Relaxed structures: In3PAs2

In In3PAs2, every In atom was replaced by Al or Ga. Each began in the structure of In3PAs2, and the atoms and the lattice relaxed within its symmetry.

Ga3PAs2 (Imm2), held on the lattice of In3PAs2, relaxed in PBEsol (VASP):
{"group": "Imm2", "cell": {"a": 4.258, "b": 12.775, "c": 6.015}, "sites": [["As", "4d", 0, 0.3339, 0.9997], ["Ga", "2b", 0, 0.5, 0.2606], ["Ga", "4d", 0, 0.1617, 0.2446], ["P", "2a", 0, 0, 0.001]]}
